Relaxed structures: TiW

Films of TiW with (100) faces were cut to different thicknesses. Each has the bulk's composition, and bare surfaces. The in-plane lattice was held at the bulk's, and all atoms relaxed.

TiW (Cmmm), relaxed in PBEsol (Quantum ESPRESSO):
{"group": "Cmmm", "cell": {"a": 3.141, "b": 4.506, "c": 4.421}, "sites": [["Ti", "2a", 0, 0, 0], ["W", "2c", 0, 0.5, 0.5]]}

The (100) surface of TiW (Cmmm), 6.3 Å film, relaxed in PBEsol (Quantum ESPRESSO):
8
Lattice="4.4205 0 0 0 4.5064 0 0 0 17.7093" pbc="T T F"
Ti 0 2.253 6.513
W 2.21 0 6.71
W 2.21 2.253 8.024
Ti 0 0 8.067
Ti 0 2.253 9.642
W 2.21 0 9.685
W 2.21 2.253 10.999
Ti 0 0 11.196

The (100) surface of TiW (Cmmm), 7.8 Å film, relaxed in PBEsol (Quantum ESPRESSO):
10
Lattice="4.4205 0 0 0 4.5064 0 0 0 19.2791" pbc="T T F"
Ti 0 2.253 6.555
W 2.21 0 6.755
W 2.21 2.253 8.045
Ti 0 0 8.054
W 2.21 0 9.64
Ti 0 2.253 9.64
Ti 0 0 11.225
W 2.21 2.253 11.234
W 2.21 0 12.524
Ti 0 2.253 12.724

The (100) surface of TiW (Cmmm), 9.4 Å film, relaxed in PBEsol (Quantum ESPRESSO):
12
Lattice="4.4205 0 0 0 4.5064 0 0 0 20.8489" pbc="T T F"
Ti 0 2.253 6.547
W 2.21 0 6.721
Ti 0 0 8.051
W 2.21 2.253 8.05
W 2.21 0 9.641
Ti 0 2.253 9.607
Ti 0 0 11.242
W 2.21 2.253 11.208
W 2.21 0 12.799
Ti 0 2.253 12.798
W 2.21 2.253 14.128
Ti 0 0 14.301

The (100) surface of TiW (Cmmm), 11.0 Å film, relaxed in PBEsol (Quantum ESPRESSO):
14
Lattice="4.4205 0 0 0 4.5064 0 0 0 22.4186" pbc="T T F"
Ti 0 2.253 6.561
W 2.21 0 6.725
W 2.21 2.253 8.045
Ti 0 0 8.065
Ti 0 2.253 9.619
W 2.21 0 9.671
Ti 0 0 11.209
W 2.21 2.253 11.209
W 2.21 0 12.748
Ti 0 2.253 12.799
Ti 0 0 14.354
W 2.21 2.253 14.374
W 2.21 0 15.694
Ti 0 2.253 15.857
